Relaxed structures: In3GaAlAs5

In In3GaAlAs5, a fraction x of the In atoms was replaced by Sb. Every composition used one cell of 10 atoms with 3 of these sites, and the atoms and the lattice relaxed.

In3GaAlAs5 (Cm), relaxed in PBEsol (our DFT code):
{"group": "Cm", "cell": {"a": 21.708, "b": 4.181, "c": 5.919, "beta": 105.8}, "sites": [["Al", "2a", 0.1976, 0.5, 0.4463], ["As", "2a", 0.0002, 0, 0.0228], ["As", "2a", 0.1001, 0.5, 0.5833], ["As", "2a", 0.1999, 0, 0.2224], ["As", "2a", 0.294, 0.5, 0.7792], ["As", "2a", 0.4058, 0, 0.3918], ["Ga", "2a", 0.0024, 0.5, 0.2533], ["In", "2a", 0.0999, 0, 0.8509], ["In", "2a", 0.2993, 0, 0.0488], ["In", "2a", 0.4008, 0.5, 0.6512]]}

In3GaAlAs5 (Cm), relaxed in AM05 (VASP):
{"group": "Cm", "cell": {"a": 21.762, "b": 4.191, "c": 5.935, "beta": 105.8}, "sites": [["Al", "2a", 0.3024, 0, 0.5533], ["As", "2a", 0.0943, 0.5, 0.6082], ["As", "2a", 0.2059, 0, 0.2205], ["As", "2a", 0.3001, 0.5, 0.7779], ["As", "2a", 0.4, 0, 0.4166], ["As", "2a", 0.4998, 0.5, 0.9774], ["Ga", "2a", 0.4976, 0, 0.7467], ["In", "2a", 0.0991, 0, 0.349], ["In", "2a", 0.2007, 0.5, 0.9514], ["In", "2a", 0.4, 0.5, 0.149]]}

In3GaAlAs5 (Cm), relaxed in r2SCAN-L (VASP):
{"group": "Cm", "cell": {"a": 21.825, "b": 4.196, "c": 5.961, "beta": 105.82}, "sites": [["Al", "2a", 0.3024, 0, 0.5535], ["As", "2a", 0.0942, 0.5, 0.6091], ["As", "2a", 0.2066, 0, 0.2229], ["As", "2a", 0.3002, 0.5, 0.7758], ["As", "2a", 0.3994, 0, 0.4175], ["As", "2a", 0.4997, 0.5, 0.9768], ["Ga", "2a", 0.4973, 0, 0.7452], ["In", "2a", 0.0991, 0, 0.3484], ["In", "2a", 0.2011, 0.5, 0.9519], ["In", "2a", 0.3999, 0.5, 0.149]]}

In3GaAlAs5 (Cm), relaxed in B3LYP (our DFT code):
{"group": "Cm", "cell": {"a": 22.077, "b": 4.247, "c": 6.034, "beta": 105.84}, "sites": [["Al", "2a", 0.3021, 0, 0.5523], ["As", "2a", 0.0946, 0.5, 0.6084], ["As", "2a", 0.2062, 0, 0.2209], ["As", "2a", 0.3002, 0.5, 0.7761], ["As", "2a", 0.3992, 0, 0.4163], ["As", "2a", 0.4998, 0.5, 0.9791], ["Ga", "2a", 0.4976, 0, 0.7462], ["In", "2a", 0.0994, 0, 0.3498], ["In", "2a", 0.2012, 0.5, 0.9521], ["In", "2a", 0.3997, 0.5, 0.1487]]}

In2SbGaAlAs5 (Cm), relaxed in AM05 (VASP):
{"group": "Cm", "cell": {"a": 21.012, "b": 4.197, "c": 6.145, "beta": 100.66}, "sites": [["Al", "2a", 0.2954, 0, 0.511], ["As", "2a", 0.0964, 0.5, 0.6193], ["As", "2a", 0.2054, 0, 0.1875], ["As", "2a", 0.3017, 0.5, 0.7221], ["As", "2a", 0.4103, 0, 0.4546], ["As", "2a", 0.4998, 0.5, 0.012], ["Ga", "2a", 0.499, 0, 0.7832], ["In", "2a", 0.0989, 0, 0.3613], ["In", "2a", 0.2032, 0.5, 0.9266], ["Sb", "2a", 0.3899, 0.5, 0.1723]]}

In2SbGaAlAs5 (Cm), relaxed in r2SCAN-L (VASP):
{"group": "Cm", "cell": {"a": 21.174, "b": 4.183, "c": 6.199, "beta": 100.65}, "sites": [["Al", "2a", 0.2061, 0.5, 0.4886], ["As", "2a", 0.0909, 0.5, 0.5418], ["As", "2a", 0.2003, 0, 0.2823], ["As", "2a", 0.294, 0.5, 0.812], ["As", "2a", 0.4041, 0, 0.3804], ["As", "2a", 0.499, 0.5, 0.9874], ["Ga", "2a", 0.001, 0.5, 0.219], ["In", "2a", 0.2971, 0, 0.0742], ["In", "2a", 0.3999, 0.5, 0.6389], ["Sb", "2a", 0.1076, 0, 0.8254]]}

In2SbGaAlAs5 (Cm), relaxed in B3LYP (our DFT code):
{"group": "Cm", "cell": {"a": 21.781, "b": 4.224, "c": 6.26, "beta": 100.74}, "sites": [["Al", "2a", 0.2924, 0, 0.5135], ["As", "2a", 0.0028, 0, 0.0136], ["As", "2a", 0.0955, 0.5, 0.6167], ["As", "2a", 0.2054, 0, 0.187], ["As", "2a", 0.2969, 0.5, 0.719], ["As", "2a", 0.4075, 0, 0.4609], ["Ga", "2a", 0.4996, 0, 0.7776], ["In", "2a", 0.1015, 0, 0.3598], ["In", "2a", 0.2016, 0.5, 0.9239], ["Sb", "2a", 0.3969, 0.5, 0.1779]]}

In2SbGaAlAs5 (Cm), relaxed in HSE06 (our DFT code):
{"group": "Cm", "cell": {"a": 21.136, "b": 4.169, "c": 6.184, "beta": 100.53}, "sites": [["Al", "2a", 0.2937, 0, 0.5102], ["As", "2a", 0.0007, 0, 0.0144], ["As", "2a", 0.0959, 0.5, 0.6183], ["As", "2a", 0.2054, 0, 0.1851], ["As", "2a", 0.3001, 0.5, 0.7188], ["As", "2a", 0.4094, 0, 0.459], ["Ga", "2a", 0.4991, 0, 0.7822], ["In", "2a", 0.1002, 0, 0.3603], ["In", "2a", 0.2028, 0.5, 0.9233], ["Sb", "2a", 0.3928, 0.5, 0.1783]]}

In2SbGaAlAs5 (Cm), relaxed in LDA (CP2K):
{"group": "Cm", "cell": {"a": 20.763, "b": 4.154, "c": 6.105, "beta": 100.66}, "sites": [["Al", "2a", 0.2952, 0, 0.5116], ["As", "2a", 0.0965, 0.5, 0.6196], ["As", "2a", 0.2056, 0, 0.1881], ["As", "2a", 0.3022, 0.5, 0.7219], ["As", "2a", 0.41, 0, 0.4549], ["As", "2a", 0.5, 0.5, 0.0116], ["Ga", "2a", 0.4988, 0, 0.7835], ["In", "2a", 0.0987, 0, 0.3611], ["In", "2a", 0.2033, 0.5, 0.927], ["Sb", "2a", 0.3896, 0.5, 0.1707]]}

InSb2GaAlAs5 (Cm), unstable to distortion according to a learned potential, relaxed in r2SCAN (our DFT code):
{"group": "Cm", "cell": {"a": 20.954, "b": 4.114, "c": 6.384, "beta": 94.09}, "sites": [["Al", "2a", 0.2049, 0.5, 0.4538], ["As", "2a", 0.0897, 0.5, 0.5367], ["As", "2a", 0.2015, 0, 0.2446], ["As", "2a", 0.2829, 0.5, 0.769], ["As", "2a", 0.4031, 0, 0.4386], ["As", "2a", 0.4986, 0.5, 0.0218], ["Ga", "2a", 0.4993, 0, 0.2521], ["In", "2a", 0.4101, 0.5, 0.6846], ["Sb", "2a", 0.1049, 0, 0.8123], ["Sb", "2a", 0.3051, 0, 0.0366]]}

InSb2GaAlAs5 (Cm), unstable to distortion according to a learned potential, relaxed in HSE06 (our DFT code):
{"group": "Cm", "cell": {"a": 20.999, "b": 4.09, "c": 6.404, "beta": 93.74}, "sites": [["Al", "2a", 0.2056, 0.5, 0.4558], ["As", "2a", 0.09, 0.5, 0.5361], ["As", "2a", 0.2005, 0, 0.244], ["As", "2a", 0.2836, 0.5, 0.7698], ["As", "2a", 0.4029, 0, 0.4398], ["As", "2a", 0.4988, 0.5, 0.0201], ["Ga", "2a", 0.4992, 0, 0.2522], ["In", "2a", 0.411, 0.5, 0.6858], ["Sb", "2a", 0.1046, 0, 0.8098], ["Sb", "2a", 0.3038, 0, 0.0366]]}

InSb2GaAlAs5 (Cm), unstable to distortion according to a learned potential, relaxed in LDA (CP2K):
{"group": "Cm", "cell": {"a": 20.223, "b": 4.082, "c": 6.345, "beta": 94.83}, "sites": [["Al", "2a", 0.2041, 0.5, 0.4506], ["As", "2a", 0.0002, 0, 0.0204], ["As", "2a", 0.0883, 0.5, 0.5415], ["As", "2a", 0.1985, 0, 0.2401], ["As", "2a", 0.2824, 0.5, 0.7734], ["As", "2a", 0.3996, 0, 0.4324], ["Ga", "2a", 0.4986, 0, 0.2463], ["In", "2a", 0.4102, 0.5, 0.6831], ["Sb", "2a", 0.1106, 0, 0.8183], ["Sb", "2a", 0.3074, 0, 0.0438]]}

Sb3GaAlAs5 (Cm), relaxed in LDA (CP2K):
{"group": "Cm", "cell": {"a": 27.754, "b": 3.955, "c": 4.091, "beta": 97.19}, "sites": [["Al", "2a", 0.3026, 0, 0.132], ["As", "2a", 0.0004, 0, 0.9034], ["As", "2a", 0.0963, 0.5, 0.5004], ["As", "2a", 0.2094, 0, 0.1233], ["As", "2a", 0.3012, 0.5, 0.7436], ["As", "2a", 0.3979, 0, 0.306], ["Ga", "2a", 0.496, 0, 0.2966], ["Sb", "2a", 0.0981, 0, 0.9471], ["Sb", "2a", 0.1997, 0.5, 0.5522], ["Sb", "2a", 0.3984, 0.5, 0.7453]]}
